Relaxed structures: RbLiGa2S4

Biaxial strain was applied to RbLiGa2S4 in the (100) plane. Positive strain is tensile. The atoms and the rest of the lattice relaxed, so that the only stress is the imposed one.

RbLiGa2S4 (I-4), relaxed in HSE06 (doubtful: two programs disagree under PBEsol):
{"group": "I-4", "cell": {"a": 6.491, "c": 9.126}, "sites": [["Ga", "2b", 0, 0, 0.5], ["Ga", "2c", 0, 0.5, 0.25], ["Li", "2d", 0, 0.5, 0.75], ["Rb", "2a", 0, 0, 0], ["S", "8g", 0.1736, 0.223, 0.352]]}

RbLiGa2S4 (I-4), +1% biaxial strain in the (100) plane, relaxed in HSE06:
{"group": "C2", "cell": {"a": 9.172, "b": 9.217, "c": 6.44, "beta": 134.37}, "sites": [["Ga", "2a", 0, 0.4988, 0], ["Ga", "2b", 0, 0.7495, 0.5], ["Li", "2b", 0, 0.2529, 0.5], ["Rb", "2a", 0, 0.0001, 0], ["S", "4c", 0.1717, 0.6469, 0.9476], ["S", "4c", 0.223, 0.3524, 0.3963]]}

RbLiGa2S4 (I-4), +1% biaxial strain in the (100) plane, relaxed in PBEsol:
{"group": "C2", "cell": {"a": 9.181, "b": 8.907, "c": 6.442, "beta": 134.42}, "sites": [["Ga", "2a", 0, 0.4988, 0], ["Ga", "2b", 0, 0.7496, 0.5], ["Li", "2b", 0, 0.2528, 0.5], ["Rb", "2a", 0, 0.0003, 0], ["S", "4c", 0.1752, 0.649, 0.9521], ["S", "4c", 0.2223, 0.3503, 0.399]]}

RbLiGa2S4 (I-4), +1% biaxial strain in the (100) plane, relaxed in r2SCAN:
{"group": "C2", "cell": {"a": 9.241, "b": 8.997, "c": 6.487, "beta": 134.4}, "sites": [["Ga", "2a", 0, 0.4987, 0], ["Ga", "2b", 0, 0.7496, 0.5], ["Li", "2b", 0, 0.253, 0.5], ["Rb", "2a", 0, 0.0002, 0], ["S", "4c", 0.1712, 0.6475, 0.9469], ["S", "4c", 0.2233, 0.3518, 0.3961]]}

RbLiGa2S4 (I-4), +2% biaxial strain in the (100) plane, relaxed in HSE06:
{"group": "C2", "cell": {"a": 9.161, "b": 9.308, "c": 6.39, "beta": 133.72}, "sites": [["Ga", "2a", 0, 0.4977, 0], ["Ga", "2b", 0, 0.749, 0.5], ["Li", "2b", 0, 0.2561, 0.5], ["Rb", "2a", 0, 0.9999, 0], ["S", "4c", 0.1699, 0.6458, 0.9446], ["S", "4c", 0.2229, 0.3529, 0.3958]]}

RbLiGa2S4 (I-4), +2% biaxial strain in the (100) plane, relaxed in PBEsol:
{"group": "C2", "cell": {"a": 9.18, "b": 8.995, "c": 6.393, "beta": 133.82}, "sites": [["Ga", "2a", 0, 0.4976, 0], ["Ga", "2b", 0, 0.7492, 0.5], ["Li", "2b", 0, 0.2557, 0.5], ["Rb", "2a", 0, 0.0005, 0], ["S", "4c", 0.1734, 0.6478, 0.9494], ["S", "4c", 0.2225, 0.3507, 0.3987]]}

RbLiGa2S4 (I-4), +2% biaxial strain in the (100) plane, relaxed in r2SCAN:
{"group": "C2", "cell": {"a": 9.236, "b": 9.087, "c": 6.438, "beta": 133.79}, "sites": [["Ga", "2a", 0, 0.4975, 0], ["Ga", "2b", 0, 0.7491, 0.5], ["Li", "2b", 0, 0.2562, 0.5], ["Rb", "2a", 0, 0.0002, 0], ["S", "4c", 0.1693, 0.6463, 0.9439], ["S", "4c", 0.2233, 0.3521, 0.3957]]}

RbLiGa2S4 (I-4), +3% biaxial strain in the (100) plane, relaxed in HSE06 (doubtful: two programs disagree under PBEsol):
{"group": "C2", "cell": {"a": 9.148, "b": 9.399, "c": 6.342, "beta": 133.04}, "sites": [["Ga", "2a", 0, 0.4966, 0], ["Ga", "2b", 0, 0.7484, 0.5], ["Li", "2b", 0, 0.2596, 0.5], ["Rb", "2a", 0, 0.9994, 0], ["S", "4c", 0.1681, 0.6446, 0.9413], ["S", "4c", 0.2228, 0.3534, 0.3952]]}

RbLiGa2S4 (I-4), +3% biaxial strain in the (100) plane, relaxed in PBEsol (doubtful: two programs disagree under PBEsol):
{"group": "C2", "cell": {"a": 9.174, "b": 9.083, "c": 6.344, "beta": 133.2}, "sites": [["Ga", "2a", 0, 0.4964, 0], ["Ga", "2b", 0, 0.7487, 0.5], ["Li", "2b", 0, 0.259, 0.5], ["Rb", "2a", 0, 0.0005, 0], ["S", "4c", 0.1716, 0.6466, 0.9465], ["S", "4c", 0.2224, 0.3512, 0.3983]]}

RbLiGa2S4 (I-4), +3% biaxial strain in the (100) plane, relaxed in r2SCAN (doubtful: two programs disagree under PBEsol):
{"group": "C2", "cell": {"a": 9.23, "b": 9.176, "c": 6.39, "beta": 133.16}, "sites": [["Ga", "2a", 0, 0.4964, 0], ["Ga", "2b", 0, 0.7485, 0.5], ["Li", "2b", 0, 0.2597, 0.5], ["Rb", "2a", 0, 0.0001, 0], ["S", "4c", 0.1675, 0.6451, 0.9408], ["S", "4c", 0.2232, 0.3526, 0.3952]]}

RbLiGa2S4 (I-4), +3% biaxial strain in the (100) plane, other dimensions held, relaxed in HSE06:
{"group": "C2", "cell": {"a": 9.318, "b": 9.399, "c": 6.491, "beta": 134.15}, "sites": [["Ga", "2a", 0, 0.4979, 0], ["Ga", "2b", 0, 0.7491, 0.5], ["Li", "2b", 0, 0.2558, 0.5], ["Rb", "2a", 0, 0.0021, 0], ["S", "4c", 0.1659, 0.6433, 0.9389], ["S", "4c", 0.2261, 0.3542, 0.3941]]}

RbLiGa2S4 (I-4), +3% biaxial strain in the (100) plane, other dimensions held, relaxed in PBEsol:
{"group": "C2", "cell": {"a": 9.321, "b": 9.083, "c": 6.493, "beta": 134.15}, "sites": [["Ga", "2a", 0, 0.4979, 0], ["Ga", "2b", 0, 0.7493, 0.5], ["Li", "2b", 0, 0.256, 0.5], ["Rb", "2a", 0, 0.0015, 0], ["S", "4c", 0.1694, 0.6453, 0.9433], ["S", "4c", 0.2253, 0.3524, 0.3967]]}

RbLiGa2S4 (I-4), +3% biaxial strain in the (100) plane, other dimensions held, relaxed in r2SCAN:
{"group": "C2", "cell": {"a": 9.384, "b": 9.176, "c": 6.537, "beta": 134.15}, "sites": [["Ga", "2a", 0, 0.4978, 0], ["Ga", "2b", 0, 0.7491, 0.5], ["Li", "2b", 0, 0.2565, 0.5], ["Rb", "2a", 0, 0.0018, 0], ["S", "4c", 0.1654, 0.6438, 0.938], ["S", "4c", 0.2262, 0.3536, 0.3938]]}
